Relaxed structures: Zr2RuPt3Si4

Hydrostatic pressure was applied to Zr2RuPt3Si4. The atoms and the lattice relaxed at each pressure.

Zr2RuPt3Si4 (P-4m2), relaxed in PBEsol (GPAW):
{"group": "P-4m2", "cell": {"a": 3.889, "c": 10.462}, "sites": [["Pt", "1b", 0.5, 0.5, 0], ["Pt", "2g", 0, 0.5, 0.6391], ["Ru", "1a", 0, 0, 0], ["Si", "1c", 0.5, 0.5, 0.5], ["Si", "1d", 0, 0, 0.5], ["Si", "2g", 0, 0.5, 0.864], ["Zr", "2g", 0, 0.5, 0.2221]]}

Zr2RuPt3Si4 (P-4m2), relaxed in MS-PBEl (VASP):
{"group": "P-4m2", "cell": {"a": 3.914, "c": 10.384}, "sites": [["Pt", "1b", 0.5, 0.5, 0], ["Pt", "2g", 0, 0.5, 0.6375], ["Ru", "1a", 0, 0, 0], ["Si", "1c", 0.5, 0.5, 0.5], ["Si", "1d", 0, 0, 0.5], ["Si", "2g", 0, 0.5, 0.8646], ["Zr", "2g", 0, 0.5, 0.2244]]}

Zr2RuPt3Si4 (P-4m2), at 5 GPa, relaxed in r2SCAN (VASP):
{"group": "P-4m2", "cell": {"a": 3.884, "c": 10.358}, "sites": [["Pt", "1b", 0.5, 0.5, 0], ["Pt", "2g", 0, 0.5, 0.6381], ["Ru", "1a", 0, 0, 0], ["Si", "1c", 0.5, 0.5, 0.5], ["Si", "1d", 0, 0, 0.5], ["Si", "2g", 0, 0.5, 0.8641], ["Zr", "2g", 0, 0.5, 0.2238]]}

Zr2RuPt3Si4 (P-4m2), at 5 GPa, relaxed in PBEsol (GPAW):
{"group": "P-4m2", "cell": {"a": 3.858, "c": 10.382}, "sites": [["Pt", "1b", 0.5, 0.5, 0], ["Pt", "2g", 0, 0.5, 0.6395], ["Ru", "1a", 0, 0, 0], ["Si", "1c", 0.5, 0.5, 0.5], ["Si", "1d", 0, 0, 0.5], ["Si", "2g", 0, 0.5, 0.8639], ["Zr", "2g", 0, 0.5, 0.2238]]}

Zr2RuPt3Si4 (P-4m2), at 5 GPa, relaxed in MS-PBEl (VASP):
{"group": "P-4m2", "cell": {"a": 3.883, "c": 10.303}, "sites": [["Pt", "1b", 0.5, 0.5, 0], ["Pt", "2g", 0, 0.5, 0.6378], ["Ru", "1a", 0, 0, 0], ["Si", "1c", 0.5, 0.5, 0.5], ["Si", "1d", 0, 0, 0.5], ["Si", "2g", 0, 0.5, 0.8645], ["Zr", "2g", 0, 0.5, 0.2261]]}

Zr2RuPt3Si4 (P-4m2), at 10 GPa, relaxed in r2SCAN (VASP):
{"group": "P-4m2", "cell": {"a": 3.855, "c": 10.288}, "sites": [["Pt", "1b", 0.5, 0.5, 0], ["Pt", "2g", 0, 0.5, 0.6384], ["Ru", "1a", 0, 0, 0], ["Si", "1c", 0.5, 0.5, 0.5], ["Si", "1d", 0, 0, 0.5], ["Si", "2g", 0, 0.5, 0.8641], ["Zr", "2g", 0, 0.5, 0.2251]]}

Zr2RuPt3Si4 (P-4m2), at 10 GPa, relaxed in PBEsol (GPAW):
{"group": "P-4m2", "cell": {"a": 3.829, "c": 10.312}, "sites": [["Pt", "1b", 0.5, 0.5, 0], ["Pt", "2g", 0, 0.5, 0.6398], ["Ru", "1a", 0, 0, 0], ["Si", "1c", 0.5, 0.5, 0.5], ["Si", "1d", 0, 0, 0.5], ["Si", "2g", 0, 0.5, 0.8638], ["Zr", "2g", 0, 0.5, 0.2253]]}

Zr2RuPt3Si4 (P-4m2), at 10 GPa, relaxed in MS-PBEl (VASP):
{"group": "P-4m2", "cell": {"a": 3.855, "c": 10.233}, "sites": [["Pt", "1b", 0.5, 0.5, 0], ["Pt", "2g", 0, 0.5, 0.6381], ["Ru", "1a", 0, 0, 0], ["Si", "1c", 0.5, 0.5, 0.5], ["Si", "1d", 0, 0, 0.5], ["Si", "2g", 0, 0.5, 0.8644], ["Zr", "2g", 0, 0.5, 0.2273]]}

Zr2RuPt3Si4 (P-4m2), at 15 GPa, relaxed in r2SCAN (VASP):
{"group": "P-4m2", "cell": {"a": 3.829, "c": 10.226}, "sites": [["Pt", "1b", 0.5, 0.5, 0], ["Pt", "2g", 0, 0.5, 0.6386], ["Ru", "1a", 0, 0, 0], ["Si", "1c", 0.5, 0.5, 0.5], ["Si", "1d", 0, 0, 0.5], ["Si", "2g", 0, 0.5, 0.864], ["Zr", "2g", 0, 0.5, 0.2263]]}

Zr2RuPt3Si4 (P-4m2), at 15 GPa, relaxed in PBEsol (GPAW):
{"group": "P-4m2", "cell": {"a": 3.803, "c": 10.25}, "sites": [["Pt", "1b", 0.5, 0.5, 0], ["Pt", "2g", 0, 0.5, 0.64], ["Ru", "1a", 0, 0, 0], ["Si", "1c", 0.5, 0.5, 0.5], ["Si", "1d", 0, 0, 0.5], ["Si", "2g", 0, 0.5, 0.8637], ["Zr", "2g", 0, 0.5, 0.2264]]}

Zr2RuPt3Si4 (P-4m2), at 15 GPa, relaxed in MS-PBEl (VASP):
{"group": "P-4m2", "cell": {"a": 3.829, "c": 10.172}, "sites": [["Pt", "1b", 0.5, 0.5, 0], ["Pt", "2g", 0, 0.5, 0.6384], ["Ru", "1a", 0, 0, 0], ["Si", "1c", 0.5, 0.5, 0.5], ["Si", "1d", 0, 0, 0.5], ["Si", "2g", 0, 0.5, 0.8642], ["Zr", "2g", 0, 0.5, 0.2283]]}

Zr2RuPt3Si4 (P-4m2), at 20 GPa, relaxed in r2SCAN (VASP):
{"group": "P-4m2", "cell": {"a": 3.805, "c": 10.17}, "sites": [["Pt", "1b", 0.5, 0.5, 0], ["Pt", "2g", 0, 0.5, 0.6389], ["Ru", "1a", 0, 0, 0], ["Si", "1c", 0.5, 0.5, 0.5], ["Si", "1d", 0, 0, 0.5], ["Si", "2g", 0, 0.5, 0.8638], ["Zr", "2g", 0, 0.5, 0.2272]]}

Zr2RuPt3Si4 (P-4m2), at 20 GPa, relaxed in PBEsol (GPAW):
{"group": "P-4m2", "cell": {"a": 3.78, "c": 10.191}, "sites": [["Pt", "1b", 0.5, 0.5, 0], ["Pt", "2g", 0, 0.5, 0.6402], ["Ru", "1a", 0, 0, 0], ["Si", "1c", 0.5, 0.5, 0.5], ["Si", "1d", 0, 0, 0.5], ["Si", "2g", 0, 0.5, 0.8636], ["Zr", "2g", 0, 0.5, 0.2274]]}

Zr2RuPt3Si4 (P-4m2), at 20 GPa, relaxed in MS-PBEl (VASP):
{"group": "P-4m2", "cell": {"a": 3.804, "c": 10.117}, "sites": [["Pt", "1b", 0.5, 0.5, 0], ["Pt", "2g", 0, 0.5, 0.6387], ["Ru", "1a", 0, 0, 0], ["Si", "1c", 0.5, 0.5, 0.5], ["Si", "1d", 0, 0, 0.5], ["Si", "2g", 0, 0.5, 0.8641], ["Zr", "2g", 0, 0.5, 0.2292]]}
